Orthorhombic Hf3ZrSb4O2 from first principles

This crystal was derived from Zr2N2O (C2/m) by replacing 75% of the Zr by Hf in an ordered pattern, then replacing N by Sb.

How was it computed?
r2SCAN: meta-GGA DFT (VASP), gave the structure
PBEsol: plane-wave DFT (VASP), relaxed for itself
MACE-MPA-0: machine-learned potential, relaxed for itself

Computing times, on virtual CPUs of a shared Intel Xeon server
Method | k-points | One run
r2SCAN (VASP) | 5×5×5 | not given
r2SCAN (GPAW) | 5×5×5 | 39 min on 8 CPUs
PBEsol (VASP) | 5×5×5 | not given
rSCAN (VASP) | 5×5×5 | not given
HSE06 (VASP) | 6×6×6 | not given
N12-SX (VASP) | 3×3×3 | not given
MACE-MPA-0 | n/a | under 1 s on 1 CPU
One run is the wall time to compute the 10-atom cell from scratch, at fixed geometry with those k-points, plus any analysis of its bands, orbitals and charges, which differs between methods. HSE06 (VASP) takes its exact exchange from every second k-point along each axis.

The cell's proportions changed by 41% as it relaxed. A machine-learned potential finds that this structure, once disturbed, distorts and gains at least 19 meV per atom. The density of states is a broadened average over interpolated bands, and can be 20% or more from the value at the Fermi level itself.

Where are the atoms?
data_Hf3ZrSb4O2
_symmetry_space_group_name_H-M 'Amm2'
_symmetry_Int_Tables_number 38
_cell_length_a 7.787
_cell_length_b 7.785
_cell_length_c 10.91
_cell_angle_alpha 90
_cell_angle_beta 90
_cell_angle_gamma 90
loop_
_atom_site_label
_atom_site_fract_x
_atom_site_fract_y
_atom_site_fract_z
Sb1 0.2484 0.251 0.2486
O1 0 0 0.0001
O2 0.5 0 0.5027
Hf1 0 0 0.1739
Hf2 0.5 0 0.676
Zr1 0.5 0 0.3266
Hf3 0 0 0.8264

What does the calculation predict?
Property | r2SCAN | PBEsol | MACE-MPA-0
Formation energy (eV/atom) | −1.212 | −1.004 | −1.032
Volume per atom (Å³) | 33.07 | 31.99 | 33.22
Density of states at E_F (states/eV per atom) | 0.14 | 0.19 | n/a

It has no band gap in r2SCAN. It has none in HSE06 either.

What is known of its stability?
At 0 K, MACE-MPA-0 finds a vibration that is very soft or unstable.